Relaxed structures: V3Co

In V3Co, one V atom in 24 was replaced by Mn, Nb or W. All runs used one cell of 32 atoms, in which the atoms and the lattice relaxed.

Mn substituting for V in V3Co (Pm-3n), 1 in 24, spin-polarized, relaxed in r2SCAN (doubtful):
{"group": "I-4m2", "cell": {"a": 9.224, "c": 9.236}, "sites": [["Co", "8i", 0, 0.2492, 0.8761], ["Co", "8i", 0, 0.2502, 0.376], ["Mn", "2d", 0, 0.5, 0.75], ["V", "2a", 0, 0, 0], ["V", "2b", 0, 0, 0.5], ["V", "2c", 0, 0.5, 0.25], ["V", "4e", 0, 0, 0.2507], ["V", "4f", 0, 0.5, 0.0001], ["V", "16j", 0.1249, 0.2514, 0.6258], ["V", "16j", 0.1256, 0.2505, 0.126]]}

Mn substituting for V in V3Co (Pm-3n), 1 in 24, spin-polarized, relaxed in PBEsol:
{"group": "I-4m2", "cell": {"a": 9.16, "c": 9.164}, "sites": [["Co", "8i", 0, 0.2504, 0.876], ["Co", "8i", 0, 0.2506, 0.376], ["Mn", "2d", 0, 0.5, 0.75], ["V", "2a", 0, 0, 0], ["V", "2b", 0, 0, 0.5], ["V", "2c", 0, 0.5, 0.25], ["V", "4e", 0, 0, 0.2507], ["V", "4f", 0, 0.5, 0.5052], ["V", "16j", 0.1251, 0.2521, 0.6257], ["V", "16j", 0.1251, 0.2507, 0.1256]]}

Mn substituting for V in V3Co (Pm-3n), 1 in 24, spin-polarized, relaxed in r2SCAN+rVV10 (doubtful):
{"group": "I-4m2", "cell": {"a": 9.2, "c": 9.211}, "sites": [["Co", "8i", 0, 0.2494, 0.876], ["Co", "8i", 0, 0.2503, 0.3759], ["Mn", "2d", 0, 0.5, 0.75], ["V", "2a", 0, 0, 0], ["V", "2b", 0, 0, 0.5], ["V", "2c", 0, 0.5, 0.25], ["V", "4e", 0, 0, 0.2507], ["V", "4f", 0, 0.5, 0.5001], ["V", "16j", 0.1249, 0.2514, 0.6257], ["V", "16j", 0.1255, 0.2504, 0.1259]]}

Nb substituting for V in V3Co (Pm-3n), 1 in 24, relaxed in r2SCAN:
{"group": "I-4m2", "cell": {"a": 9.268, "c": 9.283}, "sites": [["Co", "8i", 0, 0.2464, 0.8765], ["Co", "8i", 0, 0.25, 0.3746], ["Nb", "2d", 0, 0.5, 0.75], ["V", "2a", 0, 0, 0], ["V", "2b", 0, 0, 0.5], ["V", "2c", 0, 0.5, 0.25], ["V", "4e", 0, 0, 0.2498], ["V", "4f", 0, 0.5, 0.0076], ["V", "16j", 0.1248, 0.2496, 0.1249], ["V", "16j", 0.1258, 0.2468, 0.6239]]}

Nb substituting for V in V3Co (Pm-3n), 1 in 24, relaxed in PBEsol:
{"group": "I-4m2", "cell": {"a": 9.216, "c": 9.232}, "sites": [["Co", "8i", 0, 0.2465, 0.8765], ["Co", "8i", 0, 0.25, 0.3745], ["Nb", "2d", 0, 0.5, 0.75], ["V", "2a", 0, 0, 0], ["V", "2b", 0, 0, 0.5], ["V", "2c", 0, 0.5, 0.25], ["V", "4e", 0, 0, 0.2497], ["V", "4f", 0, 0.5, 0.0078], ["V", "16j", 0.1249, 0.2497, 0.1249], ["V", "16j", 0.1258, 0.2469, 0.6239]]}

Nb substituting for V in V3Co (Pm-3n), 1 in 24, relaxed in r2SCAN+rVV10:
{"group": "I-4m2", "cell": {"a": 9.245, "c": 9.26}, "sites": [["Co", "8i", 0, 0.2464, 0.8765], ["Co", "8i", 0, 0.2499, 0.3746], ["Nb", "2d", 0, 0.5, 0.75], ["V", "2a", 0, 0, 0], ["V", "2b", 0, 0, 0.5], ["V", "2c", 0, 0.5, 0.25], ["V", "4e", 0, 0, 0.2497], ["V", "4f", 0, 0.5, 0.0076], ["V", "16j", 0.1248, 0.2497, 0.1249], ["V", "16j", 0.1258, 0.2469, 0.6239]]}

W substituting for V in V3Co (Pm-3n), 1 in 24, relaxed in r2SCAN:
{"group": "I-4m2", "cell": {"a": 9.244, "c": 9.281}, "sites": [["Co", "8i", 0, 0.2486, 0.8764], ["Co", "8i", 0, 0.25, 0.3748], ["V", "2a", 0, 0, 0], ["V", "2b", 0, 0, 0.5], ["V", "2c", 0, 0.5, 0.25], ["V", "4e", 0, 0, 0.2501], ["V", "4f", 0, 0.5, 0.0067], ["V", "16j", 0.125, 0.2494, 0.1251], ["V", "16j", 0.1253, 0.2491, 0.6245], ["W", "2d", 0, 0.5, 0.75]]}

W substituting for V in V3Co (Pm-3n), 1 in 24, relaxed in PBEsol:
{"group": "I-4m2", "cell": {"a": 9.194, "c": 9.233}, "sites": [["Co", "8i", 0, 0.2485, 0.8766], ["Co", "8i", 0, 0.25, 0.3747], ["V", "2a", 0, 0, 0], ["V", "2b", 0, 0, 0.5], ["V", "2c", 0, 0.5, 0.25], ["V", "4e", 0, 0, 0.25], ["V", "4f", 0, 0.5, 0.007], ["V", "16j", 0.125, 0.2494, 0.1251], ["V", "16j", 0.1253, 0.249, 0.6244], ["W", "2d", 0, 0.5, 0.75]]}

W substituting for V in V3Co (Pm-3n), 1 in 24, relaxed in r2SCAN+rVV10:
{"group": "I-4m2", "cell": {"a": 9.222, "c": 9.258}, "sites": [["Co", "8i", 0, 0.2485, 0.8765], ["Co", "8i", 0, 0.25, 0.3748], ["V", "2a", 0, 0, 0], ["V", "2b", 0, 0, 0.5], ["V", "2c", 0, 0.5, 0.25], ["V", "4e", 0, 0, 0.2501], ["V", "4f", 0, 0.5, 0.0068], ["V", "16j", 0.125, 0.2494, 0.1251], ["V", "16j", 0.1253, 0.249, 0.6245], ["W", "2d", 0, 0.5, 0.75]]}

W substituting for V in V3Co (Pm-3n), 1 in 24, relaxed in HSE06:
{"group": "I-4m2", "cell": {"a": 9.189, "c": 9.226}, "sites": [["Co", "8i", 0, 0.2478, 0.8771], ["Co", "8i", 0, 0.25, 0.3747], ["V", "2a", 0, 0, 0], ["V", "2b", 0, 0, 0.5], ["V", "2c", 0, 0.5, 0.25], ["V", "4e", 0, 0, 0.2504], ["V", "4f", 0, 0.5, 0.0078], ["V", "16j", 0.125, 0.2492, 0.1249], ["V", "16j", 0.1253, 0.2494, 0.6247], ["W", "2d", 0, 0.5, 0.75]]}
